Relaxed structures: CsI2Br

Films of CsI2Br were cut with (001) or (010) faces. Each has the bulk's composition, and bare surfaces. The in-plane lattice was held at the bulk's, and all atoms relaxed.

CsI2Br (Pnma), relaxed in HSE06:
{"group": "Pnma", "cell": {"a": 11.101, "b": 6.869, "c": 9.976}, "sites": [["Br", "4c", 0.1671, 0.75, 0.8777], ["Cs", "4c", 0.1674, 0.25, 0.0536], ["I", "4c", 0.0654, 0.75, 0.2697], ["I", "4c", 0.1317, 0.25, 0.5539]]}

CsI2Br (Pnma), relaxed in PBEsol:
{"group": "Pnma", "cell": {"a": 10.667, "b": 6.575, "c": 9.688}, "sites": [["Br", "4c", 0.1641, 0.75, 0.8683], ["Cs", "4c", 0.1666, 0.25, 0.0471], ["I", "4c", 0.0763, 0.75, 0.2633], ["I", "4c", 0.1301, 0.25, 0.5526]]}

CsI2Br (Pnma), relaxed in r2SCAN+D4:
{"group": "Pnma", "cell": {"a": 10.908, "b": 6.642, "c": 9.748}, "sites": [["Br", "4c", 0.1647, 0.75, 0.8673], ["Cs", "4c", 0.1652, 0.25, 0.0476], ["I", "4c", 0.0722, 0.75, 0.2663], ["I", "4c", 0.1289, 0.25, 0.5494]]}

The (001) surface of CsI2Br (Pnma), 14.5 Å film, relaxed in HSE06:
24
Lattice="11.0906 0 0 0 6.8642 0 0 0 27.2771" pbc="T T F"
I 6.239 5.148 6.209
Br 9.413 1.716 7.454
I 4.05 5.148 7.881
Cs 1.887 1.716 8.542
I 7.184 1.716 9.125
Cs 9.116 5.148 9.229
Br 1.704 5.148 9.687
I 5 1.716 10.944
I 10.241 1.716 11.427
Br 7.381 5.148 12.511
Cs 3.678 5.148 12.926
I 1.418 1.716 13.081
I 9.672 5.148 14.196
Cs 7.413 1.716 14.351
Br 3.709 1.716 14.766
I 0.85 5.148 15.85
I 6.09 5.148 16.333
Br 9.387 1.716 17.59
Cs 1.975 1.716 18.048
I 3.906 5.148 18.153
Cs 9.203 5.148 18.736
I 7.04 1.716 19.396
Br 1.677 5.148 19.824
I 4.852 1.716 21.068

The (001) surface of CsI2Br (Pnma), 14.5 Å film, relaxed in PBEsol:
24
Lattice="10.6585 0 0 0 6.5769 0 0 0 27.2771" pbc="T T F"
I 6.099 4.933 6.418
Br 9.019 1.644 7.505
I 3.936 4.933 8.172
Cs 1.814 1.644 8.608
I 6.832 1.644 9.236
Cs 8.756 4.933 9.274
Br 1.646 4.933 9.936
I 4.674 1.644 11.101
I 9.752 1.644 11.372
Br 7.071 4.933 12.444
Cs 3.523 4.933 13.047
I 1.342 1.644 13.094
Cs 7.136 1.644 14.23
I 9.317 4.933 14.183
Br 3.588 1.644 14.833
I 0.906 4.933 15.906
I 5.985 4.933 16.176
Br 9.012 1.644 17.341
Cs 1.903 1.644 18.003
I 3.827 4.933 18.041
Cs 8.844 4.933 18.669
I 6.723 1.644 19.105
Br 1.64 4.933 19.772
I 4.56 1.644 20.859

The (001) surface of CsI2Br (Pnma), 14.5 Å film, relaxed in r2SCAN+D4:
24
Lattice="10.9047 0 0 0 6.6422 0 0 0 27.2771" pbc="T T F"
I 6.204 4.982 6.345
Br 9.204 1.661 7.46
I 4.045 4.982 8.11
Cs 1.842 1.661 8.517
I 6.963 1.661 9.186
Cs 8.985 4.982 9.243
Br 1.691 4.982 9.901
I 4.795 1.661 11.045
I 10.034 1.661 11.391
Br 7.243 4.982 12.419
Cs 3.622 4.982 13.037
I 1.371 1.661 13.124
Cs 7.282 1.661 14.24
I 9.534 4.982 14.153
Br 3.662 1.661 14.858
I 0.87 4.982 15.886
I 6.11 4.982 16.232
Br 9.214 1.661 17.376
Cs 1.919 1.661 18.034
I 3.942 4.982 18.092
Cs 9.062 4.982 18.76
I 6.86 1.661 19.167
Br 1.701 4.982 19.817
I 4.701 1.661 20.932

The (010) surface of CsI2Br (Pnma), 13.1 Å film, relaxed in HSE06:
32
Lattice="9.9845 0 0 0 11.0906 0 0 0 22.8591" pbc="T T F"
I 7.795 4.968 5.942
I 7.181 10.513 5.942
I 5.403 1.605 6.141
I 9.574 7.15 6.141
Cs 0.508 1.845 6.436
Br 3.618 3.792 6.421
Cs 4.484 7.39 6.436
Br 1.374 9.338 6.421
Cs 5.547 3.672 9.647
Cs 9.429 9.217 9.647
Br 8.772 1.846 9.73
Br 6.205 7.392 9.73
I 2.703 0.743 9.77
I 0.542 4.099 9.751
I 2.289 6.288 9.77
I 4.45 9.644 9.751
I 5.534 1.446 13.108
Br 3.779 3.699 13.13
I 7.695 4.802 13.089
I 9.443 6.992 13.108
Br 1.213 9.244 13.13
I 7.282 10.348 13.089
Cs 0.555 1.873 13.212
Cs 4.437 7.419 13.212
Br 8.611 1.753 16.438
Cs 5.5 3.7 16.423
Br 6.366 7.298 16.438
Cs 9.476 9.246 16.423
I 0.41 3.941 16.718
I 4.582 9.486 16.718
I 2.803 0.577 16.917
I 2.189 6.123 16.917

The (010) surface of CsI2Br (Pnma), 13.1 Å film, relaxed in PBEsol:
32
Lattice="9.6877 0 0 0 10.6585 0 0 0 22.8591" pbc="T T F"
I 7.441 4.645 6.316
I 7.09 9.974 6.316
I 5.288 1.519 6.416
I 9.243 6.849 6.416
Cs 0.433 1.81 6.598
Br 3.473 3.678 6.593
Cs 4.411 7.139 6.598
Br 1.371 9.008 6.593
Cs 5.323 3.561 9.738
Cs 9.209 8.89 9.738
I 2.552 0.845 9.816
Br 8.42 1.763 9.807
I 0.515 3.973 9.815
I 2.292 6.174 9.816
Br 6.111 7.092 9.807
I 4.329 9.302 9.815
I 5.359 1.356 13.044
I 7.396 4.484 13.043
I 9.172 6.686 13.044
I 7.136 9.814 13.043
Cs 0.479 1.769 13.121
Br 3.577 3.566 13.052
Cs 4.365 7.098 13.121
Br 1.267 8.896 13.052
Br 8.317 1.651 16.266
Cs 5.277 3.519 16.261
Br 6.215 6.98 16.266
Cs 9.254 8.849 16.261
I 0.445 3.81 16.443
I 4.399 9.139 16.443
I 2.597 0.684 16.543
I 2.246 6.014 16.543

The (010) surface of CsI2Br (Pnma), 13.1 Å film, relaxed in r2SCAN:
32
Lattice="9.8494 0 0 0 10.9933 0 0 0 22.8591" pbc="T T F"
I 7.633 4.833 6.167
I 7.142 10.33 6.167
I 5.332 1.544 6.297
I 9.442 7.041 6.297
Cs 0.467 1.824 6.495
Br 3.54 3.763 6.506
Cs 4.458 7.32 6.495
Br 1.384 9.259 6.506
Cs 5.437 3.668 9.704
Cs 9.337 9.165 9.704
I 2.635 0.794 9.781
Br 8.583 1.82 9.766
I 0.504 4.091 9.771
I 2.29 6.291 9.781
Br 6.191 7.317 9.766
I 4.421 9.587 9.771
I 5.429 1.406 13.088
Br 3.659 3.677 13.093
I 7.56 4.703 13.078
I 9.345 6.903 13.088
Br 1.266 9.173 13.093
I 7.214 10.199 13.078
Cs 0.513 1.829 13.155
Cs 4.412 7.325 13.155
Br 8.465 1.734 16.353
Cs 5.392 3.673 16.364
Br 6.309 7.231 16.353
Cs 9.382 9.17 16.364
I 0.407 3.953 16.562
I 4.518 9.449 16.562
I 2.708 0.663 16.692
I 2.217 6.16 16.692

The (010) surface of CsI2Br (Pnma), 13.1 Å film, relaxed in r2SCAN+D4:
32
Lattice="9.7482 0 0 0 10.9047 0 0 0 22.8591" pbc="T T F"
I 7.544 4.751 6.248
I 7.078 10.203 6.248
I 5.266 1.501 6.361
I 9.356 6.954 6.361
Cs 0.448 1.79 6.521
Br 3.481 3.725 6.546
Cs 4.426 7.242 6.521
Br 1.393 9.177 6.546
Cs 5.364 3.647 9.728
Cs 9.258 9.099 9.728
I 2.6 0.801 9.799
Br 8.463 1.792 9.777
I 0.484 4.061 9.786
I 2.274 6.253 9.799
Br 6.16 7.244 9.777
I 4.39 9.513 9.786
I 5.358 1.391 13.073
Cs 0.49 1.806 13.131
Br 3.589 3.661 13.082
I 7.474 4.651 13.06
I 9.264 6.844 13.073
Cs 4.384 7.258 13.131
Br 1.286 9.113 13.082
I 7.148 10.104 13.06
Br 8.355 1.728 16.313
Cs 5.322 3.663 16.338
Br 6.267 7.18 16.313
Cs 9.3 9.115 16.338
I 0.392 3.951 16.498
I 4.482 9.404 16.498
I 2.67 0.701 16.611
I 2.204 6.154 16.611
